Relaxed structures: SrCaHf2O6

In SrCaHf2O6, a fraction x of the Hf atoms was replaced by Zr. Every composition used one cell of 10 atoms with 2 of these sites, and the atoms and the lattice relaxed.

SrCaZr2O6 (I-42m), unstable to distortion according to a learned potential, relaxed in PBE (VASP):
{"group": "I-42m", "cell": {"a": 5.748, "c": 8.354}, "sites": [["Ca", "2a", 0, 0, 0], ["O", "4c", 0, 0.5, 0], ["O", "8i", 0.1826, 0.1826, 0.7626], ["Sr", "2b", 0, 0, 0.5], ["Zr", "4d", 0, 0.5, 0.25]]}
